Monoclinic InSi3C3N from first principles

This crystal was modelled from GaSi3C3N (Pm) by replacing Ga by In.

Structure relaxed by r2SCAN in the program VASP. Also run on that structure: the hybrid HSE06 (VASP).

Computing times, on virtual CPUs of a shared Intel Xeon server
Method | k-points | One run
r2SCAN (VASP) | 6×9×5 | 2.5 min on 1 CPU
mBJ (VASP) | 6×9×5 | 2.4 min on 1 CPU
SCAN+rVV10 (VASP) | 6×9×5 | 3.3 min on 1 CPU
M08-HX (VASP) | 3×5×3 | 3.3 min on 4 CPUs
HSE06 (VASP) | 3×5×3 | 2.5 min on 4 CPUs
One run is the wall time to compute the 8-atom cell from scratch, at fixed geometry with those k-points, plus any analysis of its bands, orbitals and charges, which differs between methods.

The formation energy's elemental references include diamond-cubic C. A mobility here is the drift mobility that phonons alone allow, with no impurities, defects or alloy disorder; a Hall mobility can be 0.6 to 2 times that. It is from the Boltzmann equation at the r2SCAN geometry, with bands fitted to a separate HSE06 run and spin–orbit coupling added. The phonons and couplings are PBEsol's, as the program for them takes no meta-GGA. The phonons are adjusted to match the speeds of sound and zone-centre vibrations of r2SCAN (VASP), and PBEsol's permittivity is lowered by a rule tuned to measured ones. In tests with r2SCAN the mobility was 0.7 to 1.2 times the highest measured one for the purest crystals (Si, Ge, GaAs and InP). Across 33 crystals this ratio was typically 1.3, as it was with PBEsol, and between 0.8 and 5 in four cases out of five. A change of under about 10% can be numerical. For holes, two kinds of valley lie so close in energy that HSE06's usual error could change the mobility greatly.

Monoclinic, Pm (No. 6), with a = 5.211 Å, b = 3.148 Å, c = 5.541 Å, β = 90.3°
C 1a (0.580, 0, 0.995), 1a (0.145, 0, 0.365), 1b (0.643, 1/2, 0.499)
N 1b (0.155, 1/2, 0.789)
Si 1a (0.506, 0, 0.336), 1b (0.496, 1/2, 0.821), 1b (0.017, 1/2, 0.499)
In 1a (0.997, 0, 0.002)

Property | Method and value
Band gap (eV) | r2SCAN gives 2.64, HSE06 gives 3.17
Formation energy (eV/atom) | r2SCAN gives −0.276
Volume per atom (Å³) | r2SCAN gives 11.36
Electron mobility at 300 K (mean over directions), in cm²/(V s) | r2SCAN gives 382

In r2SCAN the gap is indirect; the valence edge is mainly C p and N p. M08-HX typically makes a semiconductor's gap 2.1 eV too wide. The hybrid M08-HX in the program VASP disagrees on the band gap, giving 5.51 eV.

At 0 K, r2SCAN finds no imaginary vibration at the zone centre.